Relaxed structures: ScTaO4

In ScTaO4, one Sc atom in 4 was replaced by Ge or Se. All runs used one cell of 24 atoms, in which the atoms and the lattice relaxed.

Ge substituting for Sc in ScTaO4 (P2/c), 1 in 4, relaxed in r2SCAN:
24
Lattice="-4.6504 0 -5.1041 4.8824 0 -5.0878 -4.7664 -5.6685 -0.0082" pbc="T T T"
Ta -2.18 -3.857 -8.922
Sc 0.204 -0.994 -8.903
O -5.681 -4.988 -8.078
O -1.164 -2.245 -7.978
O -3.296 -3.47 -7.291
O 1.271 -0.617 -7.123
Ge -4.621 -4.738 -6.378
Ta -2.25 -1.835 -6.38
O -0.981 -0.617 -5.616
O -5.947 -3.47 -5.465
O 3.764 -0.65 -5.549
O -1.208 -3.427 -5.424
O -3.305 -2.213 -4.755
O 1.454 -2.245 -4.762
O -3.561 -4.988 -4.679
O -8.301 -5.028 -4.642
Ta -2.296 -3.824 -3.826
Sc 0.086 -0.994 -3.836
O -5.824 -5.028 -3.027
O -1.287 -2.213 -2.897
O -3.385 -3.427 -2.228
O 1.177 -0.65 -2.087
Sc -4.737 -4.669 -1.282
Ta -2.342 -1.835 -1.272

Ge substituting for Sc in ScTaO4 (P2/c), 1 in 4, relaxed in PBEsol:
24
Lattice="-4.646 0 -5.0911 4.8777 0 -5.0748 -4.7619 -5.6565 -0.0082" pbc="T T T"
Ta -2.178 -3.846 -8.899
Sc 0.203 -0.993 -8.887
O -5.677 -4.985 -8.065
O -1.16 -2.238 -7.961
O -3.29 -3.454 -7.275
O 1.27 -0.618 -7.116
Ge -4.617 -4.727 -6.362
Ta -2.247 -1.832 -6.364
O -0.98 -0.618 -5.592
O 3.764 -0.643 -5.536
O -5.944 -3.454 -5.449
O -1.207 -3.421 -5.416
O -3.557 -4.985 -4.659
O -3.305 -2.211 -4.742
O 1.449 -2.238 -4.746
O -8.297 -5.02 -4.631
Ta -2.294 -3.816 -3.816
Sc 0.086 -0.993 -3.82
O -5.815 -5.02 -3.018
O -1.283 -2.211 -2.891
O -3.381 -3.421 -2.217
O 1.172 -0.643 -2.081
Sc -4.733 -4.659 -1.279
Ta -2.341 -1.832 -1.269

Ge substituting for Sc in ScTaO4 (P2/c), 1 in 4, relaxed in r2SCAN+D3(BJ):
24
Lattice="-4.6396 0 -5.0921 4.8664 0 -5.0716 -4.753 -5.6487 -0.0103" pbc="T T T"
Ta -2.178 -3.846 -8.898
Sc 0.2 -0.992 -8.877
O -5.666 -4.972 -8.05
O -1.161 -2.243 -7.955
O -3.299 -3.46 -7.269
O 1.264 -0.607 -7.103
Ge -4.611 -4.716 -6.363
Ta -2.247 -1.825 -6.362
O -0.981 -0.607 -5.601
O -5.924 -3.46 -5.456
O 3.748 -0.642 -5.526
O -1.203 -3.41 -5.409
O -3.556 -4.972 -4.675
O -3.302 -2.209 -4.743
O 1.445 -2.243 -4.749
O -8.277 -5.018 -4.637
Ta -2.291 -3.815 -3.817
Sc 0.083 -0.992 -3.828
O -5.812 -5.018 -3.017
O -1.281 -2.209 -2.89
O -3.38 -3.41 -2.225
O 1.175 -0.642 -2.087
Sc -4.725 -4.651 -1.281
Ta -2.336 -1.825 -1.271

Se substituting for Sc in ScTaO4 (P2/c), 1 in 4, spin-polarized, relaxed in r2SCAN:
24
Lattice="-4.6466 -0.0349 -5.0946 5.0614 0.1323 -5.2445 -4.9525 -5.8111 0.1254" pbc="T T T"
Sc 0.29 -0.926 -9.054
Ta -2.155 -3.81 -8.96
O -5.829 -5.122 -8.275
O -1.036 -2.137 -7.981
O -3.288 -3.148 -7.58
O 1.4 -0.476 -7.172
Ta -2.214 -1.809 -6.397
Se -4.402 -4.96 -6.192
O 3.934 -0.573 -5.765
O -1.346 -3.536 -5.495
O -1.014 -0.812 -5.393
O -6.081 -3.457 -5.272
O 1.47 -2.148 -4.922
O -3.394 -2.263 -4.813
O -3.683 -5.167 -4.585
O -8.473 -5.133 -4.476
Ta -2.334 -3.804 -3.804
Sc 0.136 -1.106 -3.718
O -5.993 -5.12 -2.883
O -1.373 -2.275 -2.883
O -3.469 -3.466 -2.201
O 1.247 -0.485 -2.069
Sc -4.861 -4.715 -1.18
Ta -2.326 -2.007 -1.14

Se substituting for Sc in ScTaO4 (P2/c), 1 in 4, spin-polarized, relaxed in PBEsol:
24
Lattice="-4.628 -0.0472 -5.0654 5.0437 0.13 -5.2164 -4.9406 -5.785 0.1176" pbc="T T T"
Sc 0.306 -0.927 -8.994
Ta -2.141 -3.807 -8.922
O -5.786 -5.102 -8.185
O -1.029 -2.151 -7.953
O -3.281 -3.168 -7.523
O 1.392 -0.476 -7.141
Ta -2.201 -1.826 -6.369
Se -4.483 -4.917 -6.178
O 3.929 -0.561 -5.72
O -1.335 -3.535 -5.463
O -0.993 -0.816 -5.373
O -6.051 -3.477 -5.277
O 1.48 -2.144 -4.887
O -3.379 -2.262 -4.783
O -3.689 -5.132 -4.565
O -8.445 -5.132 -4.459
Ta -2.354 -3.808 -3.792
Sc 0.141 -1.107 -3.695
O -5.961 -5.119 -2.874
O -1.372 -2.262 -2.876
O -3.47 -3.447 -2.19
O 1.25 -0.48 -2.062
Sc -4.841 -4.697 -1.179
Ta -2.329 -1.964 -1.157

Se substituting for Sc in ScTaO4 (P2/c), 1 in 4, spin-polarized, relaxed in r2SCAN+D3(BJ):
24
Lattice="-4.6291 -0.0438 -5.0731 5.058 0.1238 -5.2363 -4.9428 -5.7751 0.1227" pbc="T T T"
Sc 0.312 -0.941 -9.025
Ta -2.138 -3.805 -8.937
O -5.803 -5.115 -8.235
O -1.017 -2.151 -7.954
O -3.292 -3.115 -7.579
O 1.411 -0.47 -7.155
Ta -2.195 -1.803 -6.376
Se -4.398 -4.924 -6.175
O 3.938 -0.57 -5.75
O -1.34 -3.528 -5.48
O -0.995 -0.809 -5.376
O -6.057 -3.452 -5.251
O 1.47 -2.153 -4.931
O -3.382 -2.262 -4.806
O -3.676 -5.151 -4.571
O -8.451 -5.123 -4.455
Ta -2.332 -3.799 -3.794
Sc 0.158 -1.125 -3.698
O -5.981 -5.108 -2.866
O -1.367 -2.268 -2.876
O -3.468 -3.437 -2.205
O 1.26 -0.463 -2.068
Sc -4.85 -4.678 -1.177
Ta -2.318 -1.985 -1.146
